Relaxed structures: Cs2Ge3Te5

In Cs2Ge3Te5, one Cs atom in 6 was replaced by Sr or Ba. All runs used one cell of 30 atoms, in which the atoms and the lattice relaxed.

Cs2Ge3Te5 (C2/m), relaxed in PBEsol (our DFT code):
{"group": "C2/m", "cell": {"a": 17.406, "b": 4.327, "c": 11.152, "beta": 117.95}, "sites": [["Cs", "4i", 0.1837, 0, 0.7381], ["Ge", "2a", 0, 0, 0], ["Ge", "4i", 0.0452, 0.5, 0.2989], ["Te", "2d", 0, 0.5, 0.5], ["Te", "4i", 0.0942, 0.5, 0.9426], ["Te", "4i", 0.1375, 0, 0.2827]]}

Cs2Ge3Te5 (C2/m), relaxed in LDA (GPAW):
{"group": "C2/m", "cell": {"a": 17.048, "b": 4.281, "c": 10.979, "beta": 118.53}, "sites": [["Cs", "4i", 0.1839, 0, 0.7405], ["Ge", "2a", 0, 0, 0], ["Ge", "4i", 0.0483, 0.5, 0.3017], ["Te", "2d", 0, 0.5, 0.5], ["Te", "4i", 0.095, 0.5, 0.9424], ["Te", "4i", 0.1416, 0, 0.2864]]}

Cs2Ge3Te5 (C2/m), relaxed in HSE06 (our DFT code):
{"group": "C2/m", "cell": {"a": 17.803, "b": 4.343, "c": 11.388, "beta": 117.42}, "sites": [["Cs", "4i", 0.1849, 0, 0.7364], ["Ge", "2a", 0, 0, 0], ["Ge", "4i", 0.0409, 0.5, 0.2966], ["Te", "2d", 0, 0.5, 0.5], ["Te", "4i", 0.092, 0.5, 0.9396], ["Te", "4i", 0.1317, 0, 0.2802]]}

Sr substituting for Cs in Cs2Ge3Te5 (C2/m), 1 in 6, relaxed in r2SCAN (our DFT code):
30
Lattice="8.4601 -6.8027 -0.221 8.4601 6.8027 -0.221 -5.1786 0 9.9767" pbc="T T T"
Ge 8.273 2.417 -0.177
Ge 8.273 6.653 -0.177
Te 6.45 4.535 0.444
Te 6.622 -4.547 0.453
Te 6.622 0.012 0.453
Cs 12.458 0.204 2.278
Te 9.495 -2.268 2.547
Cs 3.998 2.064 2.499
Cs 4.053 -2.268 2.57
Ge 7.932 -4.504 2.711
Ge 7.932 -0.032 2.711
Te 9.255 2.362 2.808
Te 0.795 -0.095 3.029
Ge 7.575 4.535 2.954
Te 6.282 -4.439 4.752
Te 6.282 -0.096 4.752
Te 5.545 4.535 4.855
Ge 3.962 -4.597 6.6
Ge 3.962 0.062 6.6
Te 2.5 -2.268 6.759
Te 10.578 -0.16 6.851
Ge 3.793 4.535 6.859
Sr 7.528 -2.268 7.035
Te 2.118 2.427 7.072
Cs 7.761 2.427 7.061
Cs -0.699 -0.159 7.282
Te 5.362 -4.372 8.868
Te 5.362 -0.163 8.868
Te 5.122 4.535 9.132
Ge 3.518 -2.268 9.587

Sr substituting for Cs in Cs2Ge3Te5 (C2/m), 1 in 6, relaxed in PBEsol (our DFT code):
30
Lattice="8.323 -6.6849 -0.2455 8.323 6.6849 -0.2455 -5.1291 0 9.768" pbc="T T T"
Ge 16.561 -0.055 -0.471
Ge 8.238 2.283 -0.226
Te 6.364 4.457 0.301
Te 6.514 -4.405 0.409
Te 6.513 -0.052 0.409
Cs 12.313 0.193 2.136
Cs 3.99 2.035 2.381
Cs 4.004 -2.228 2.497
Te 9.436 -2.228 2.463
Te 9.162 2.322 2.647
Ge 7.832 -4.4 2.679
Ge 7.832 -0.057 2.679
Ge 7.466 4.457 2.788
Te 0.839 -0.094 2.892
Te 6.113 -4.359 4.68
Te 6.113 -0.097 4.68
Te 5.497 4.457 4.678
Ge 3.818 -4.532 6.422
Ge 3.818 0.076 6.422
Te 2.343 -2.228 6.629
Te 10.351 -0.115 6.585
Ge 3.694 4.457 6.643
Te 2.028 2.343 6.83
Cs 7.565 2.38 6.919
Sr 7.331 -2.228 6.974
Cs -0.758 -0.152 7.164
Te 5.168 -4.392 8.728
Te 5.168 -0.065 8.728
Te 5.01 4.457 8.94
Ge 3.317 -2.228 9.416

Sr substituting for Cs in Cs2Ge3Te5 (C2/m), 1 in 6, relaxed in LDA (GPAW):
30
Lattice="8.202 -6.5965 -0.3199 8.202 6.5965 -0.3199 -5.1482 0 9.5625" pbc="T T T"
Ge 16.327 -0.041 -0.606
Ge 8.125 2.239 -0.286
Te 6.424 -4.325 0.328
Te 6.424 -0.073 0.328
Te 6.267 4.398 0.27
Cs 12.134 0.24 1.923
Cs 3.932 1.958 2.243
Te 9.361 -2.199 2.342
Cs 3.927 -2.199 2.39
Ge 7.748 -4.322 2.566
Ge 7.748 -0.075 2.566
Te 9.048 2.281 2.577
Ge 7.363 4.398 2.727
Te 0.846 -0.082 2.897
Te 6.029 -4.285 4.508
Te 6.029 -0.113 4.508
Te 5.314 4.398 4.493
Ge 3.636 -4.499 6.115
Ge 3.636 0.102 6.115
Te 10.051 -0.103 6.305
Te 2.196 -2.199 6.363
Ge 3.495 4.398 6.4
Te 1.849 2.302 6.625
Cs 7.363 2.384 6.679
Sr 7.191 -2.199 6.786
Cs -0.839 -0.186 6.998
Te 4.984 -4.367 8.408
Te 4.984 -0.031 8.408
Te 4.839 4.398 8.657
Ge 3.185 -2.199 9.103

Sr substituting for Cs in Cs2Ge3Te5 (C2/m), 1 in 6, relaxed in HSE06 (our DFT code):
30
Lattice="8.4865 -6.789 -0.181 8.4865 6.789 -0.181 -5.1474 0 9.9843" pbc="T T T"
Ge 8.341 2.395 -0.114
Ge 8.341 6.657 -0.114
Te 6.655 -4.554 0.478
Te 6.655 0.028 0.478
Te 6.545 4.526 0.517
Cs 12.526 0.156 2.327
Cs 4.04 2.107 2.508
Cs 4.088 -2.263 2.585
Te 9.502 -2.263 2.581
Ge 7.964 -4.5 2.727
Ge 7.964 -0.026 2.727
Te 9.318 2.327 2.832
Te 0.832 -0.064 3.013
Ge 7.645 4.526 3.015
Te 6.32 -4.437 4.762
Te 6.32 -0.089 4.762
Te 5.548 4.526 4.964
Ge 3.983 -4.591 6.649
Ge 3.983 0.065 6.649
Te 2.518 -2.263 6.84
Sr 7.522 -2.263 7.045
Te 10.659 -0.171 6.977
Ge 3.835 4.526 6.956
Cs 7.809 2.398 7.108
Te 2.173 2.434 7.158
Cs -0.678 -0.135 7.289
Te 5.399 -4.353 8.902
Te 5.399 -0.173 8.902
Te 5.194 4.526 9.192
Ge 3.556 -2.263 9.624

Ba substituting for Cs in Cs2Ge3Te5 (C2/m), 1 in 6, relaxed in r2SCAN (our DFT code):
30
Lattice="8.5263 -6.798 -0.1794 8.5263 6.798 -0.1794 -5.17 0 9.9836" pbc="T T T"
Ge 8.4 2.372 -0.152
Ge 8.4 6.692 -0.152
Te 6.555 4.532 0.447
Te 6.667 -4.539 0.487
Te 6.667 0.007 0.487
Cs 12.549 0.144 2.339
Cs 4.023 2.122 2.518
Cs 4.074 -2.266 2.58
Te 9.514 -2.266 2.65
Ge 7.951 -4.51 2.769
Ge 7.951 -0.022 2.769
Te 9.339 2.342 2.801
Ge 7.677 4.532 2.942
Te 0.813 -0.076 2.98
Te 6.235 -4.486 4.782
Te 6.235 -0.046 4.782
Te 5.69 4.532 4.868
Ge 4.054 -4.579 6.698
Ge 4.054 0.047 6.698
Te 2.555 -2.266 6.867
Te 10.806 -0.111 6.882
Ge 3.927 4.532 6.879
Ba 7.685 -2.266 7.116
Te 2.279 2.377 7.061
Cs 7.866 2.407 7.112
Cs -0.661 -0.141 7.291
Te 5.387 -4.429 9.007
Te 5.387 -0.103 9.007
Te 5.221 4.532 9.177
Ge 3.525 -2.266 9.691

Ba substituting for Cs in Cs2Ge3Te5 (C2/m), 1 in 6, relaxed in PBEsol (our DFT code):
30
Lattice="8.3706 -6.6962 -0.1994 8.3706 6.6962 -0.1994 -5.1029 0 9.802" pbc="T T T"
Ge 16.682 -0.039 -0.385
Ge 8.312 2.271 -0.186
Te 6.541 -4.425 0.443
Te 6.541 -0.04 0.443
Te 6.432 4.464 0.354
Cs 12.376 0.137 2.223
Cs 4.006 2.095 2.422
Cs 4.025 -2.232 2.508
Te 9.431 -2.232 2.556
Ge 7.834 -4.424 2.735
Ge 7.834 -0.04 2.735
Te 9.233 2.306 2.661
Ge 7.563 4.464 2.813
Te 0.862 -0.074 2.86
Te 6.068 -4.413 4.723
Te 6.068 -0.051 4.723
Te 5.622 4.464 4.725
Ge 3.907 -4.519 6.549
Ge 3.907 0.055 6.549
Te 2.406 -2.232 6.745
Te 10.538 -0.085 6.671
Ge 3.812 4.464 6.697
Te 2.167 2.317 6.87
Ba 7.491 -2.232 7.041
Cs 7.658 2.365 6.993
Cs -0.712 -0.133 7.193
Te 5.22 -4.426 8.872
Te 5.22 -0.038 8.872
Te 5.098 4.464 9.012
Ge 3.357 -2.232 9.535

Ba substituting for Cs in Cs2Ge3Te5 (C2/m), 1 in 6, relaxed in LDA (GPAW):
30
Lattice="8.2475 -6.6119 -0.2652 8.2475 6.6119 -0.2652 -5.1091 0 9.6183" pbc="T T T"
Ge 16.444 -0.028 -0.507
Ge 8.197 2.232 -0.241
Te 6.334 4.408 0.321
Te 6.444 -4.358 0.375
Te 6.444 -0.05 0.375
Cs 12.189 0.156 2.031
Cs 3.942 2.048 2.296
Cs 3.95 -2.204 2.394
Te 9.336 -2.204 2.464
Ge 7.74 -4.358 2.64
Ge 7.74 -0.05 2.64
Te 9.123 2.269 2.59
Ge 7.466 4.408 2.748
Te 0.875 -0.065 2.856
Te 5.952 -4.362 4.555
Te 5.952 -0.046 4.555
Te 5.473 4.408 4.561
Ge 3.747 -4.475 6.298
Ge 3.747 0.067 6.298
Te 10.262 -0.073 6.411
Te 2.267 -2.204 6.52
Ge 3.642 4.408 6.473
Te 2.015 2.277 6.676
Ba 7.336 -2.204 6.845
Cs 7.468 2.354 6.784
Cs -0.78 -0.15 7.05
Te 5.055 -4.393 8.605
Te 5.055 -0.015 8.605
Te 4.943 4.408 8.756
Ge 3.231 -2.204 9.272

Ba substituting for Cs in Cs2Ge3Te5 (C2/m), 1 in 6, relaxed in HSE06 (our DFT code):
30
Lattice="8.5594 -6.7736 -0.1612 8.5594 6.7736 -0.1612 -5.1686 0 9.9915" pbc="T T T"
Ge 8.459 2.353 -0.115
Ge 8.459 6.678 -0.115
Te 6.719 -4.526 0.49
Te 6.719 0.01 0.49
Te 6.633 4.516 0.482
Cs 12.622 0.12 2.339
Cs 4.062 2.138 2.501
Cs 4.109 -2.258 2.573
Te 9.533 -2.258 2.696
Ge 7.992 -4.497 2.767
Ge 7.992 -0.019 2.767
Te 9.388 2.318 2.821
Te 0.829 -0.06 2.982
Ge 7.715 4.516 2.981
Te 6.289 -4.468 4.762
Te 6.289 -0.048 4.762
Te 5.667 4.516 4.944
Ge 4.06 -4.563 6.718
Ge 4.06 0.047 6.718
Ge 3.942 4.516 6.948
Te 2.544 -2.258 6.957
Te 10.862 -0.122 6.975
Ba 7.715 -2.258 7.109
Te 2.303 2.38 7.136
Cs 7.892 2.382 7.131
Cs -0.668 -0.125 7.292
Te 5.416 -4.402 9.007
Te 5.416 -0.113 9.007
Te 5.264 4.516 9.211
Ge 3.557 -2.258 9.706
